Relaxed structures: EuCu2Si2

In EuCu2Si2 at 16 GPa, every Eu atom was replaced by Ca, Sc, Sr or Y. Each began in the structure of EuCu2Si2, and the atoms and the lattice relaxed at 16 GPa within its symmetry.

CaCu2Si2 (I4/mmm), at 16 GPa, relaxed in PBEsol (VASP):
{"group": "I4/mmm", "cell": {"a": 3.824, "c": 9.562}, "sites": [["Ca", "2a", 0, 0, 0], ["Cu", "4d", 0, 0.5, 0.25], ["Si", "4e", 0, 0, 0.3818]]}

ScCu2Si2 (I4/mmm), at 16 GPa, relaxed in PBEsol (VASP):
{"group": "I4/mmm", "cell": {"a": 3.633, "c": 9.813}, "sites": [["Cu", "4d", 0, 0.5, 0.25], ["Sc", "2a", 0, 0, 0], ["Si", "4e", 0, 0, 0.388]]}

SrCu2Si2 (I4/mmm), at 16 GPa, relaxed in PBEsol (VASP):
{"group": "I4/mmm", "cell": {"a": 3.961, "c": 9.472}, "sites": [["Cu", "4d", 0, 0.5, 0.25], ["Si", "4e", 0, 0, 0.3772], ["Sr", "2a", 0, 0, 0]]}

YCu2Si2 (I4/mmm), at 16 GPa, relaxed in PBEsol (VASP):
{"group": "I4/mmm", "cell": {"a": 3.79, "c": 9.624}, "sites": [["Cu", "4d", 0, 0.5, 0.25], ["Si", "4e", 0, 0, 0.3826], ["Y", "2a", 0, 0, 0]]}
